Crystal record: LiLu4InS8 (F-43m)

LiLu4InS8 was modelled from LiLu4AlSe8 (F-43m; itself made from Lu2CdS4 by substitution) by replacing Se by S, then replacing Al by In.

How was it computed?
PBEsol: plane-wave DFT (GPAW), gave the structure
HSE06: hybrid DFT (VASP), at the PBEsol geometry
PET-OMat-S: machine-learned potential, relaxed for itself

Computing times, on virtual CPUs of a shared server
Method | k-points | One run
PBEsol (GPAW) | 5×5×5 | 6 min on 2 CPUs
LAK (VASP) | 5×5×5 | not given
HSE06 (VASP) | 3×3×3 | not given
PET-OMat-S | n/a | under 1 s on 1 CPU
One run is the wall time to compute the 14-atom cell from scratch, at fixed geometry with those k-points, plus any analysis of its bands, orbitals and charges, which differs between methods.

The formation energy's elemental references include the S8 molecule.

What does the calculation predict?
Property | Method and value
Band gap (eV) | PBEsol gives 0.66, HSE06 gives 1.80
Formation energy (eV/atom) | PBEsol gives −1.739, PET-OMat-S gives −1.747
Volume per atom (Å³) | PBEsol gives 23.06, PET-OMat-S gives 24.00
Bulk modulus (GPa) | PET-OMat-S gives 56
Harmonic-mean electron mass (m_e) | PBEsol gives 0.243
Harmonic-mean hole mass (m_e) | PBEsol gives 0.48

In PBEsol the gap is direct; the valence edge is mainly S p. In VASP, PBEsol gives a band gap of 0.77 eV.

What is known of its stability?
At 0 K, PET-OMat-S finds no imaginary vibration at the zone centre.

Where are the atoms?
The crystal is cubic (F-43m). Its primitive cell in fractional coordinates:
a, b, c = 7.7, 7.7, 7.7 Å; α, β, γ = 60°, 60°, 60°
Li 0.75 0.75 0.75
In 0 0 0
S 0.1319 0.6044 0.1319
S 0.6194 0.6194 0.1418
S 0.6194 0.6194 0.6194
S 0.1418 0.6194 0.6194
S 0.1319 0.1319 0.1319
S 0.6044 0.1319 0.1319
S 0.6194 0.1418 0.6194
S 0.1319 0.1319 0.6044
Lu 0.3803 0.3803 0.8591
Lu 0.3803 0.8591 0.3803
Lu 0.8591 0.3803 0.3803
Lu 0.3803 0.3803 0.3803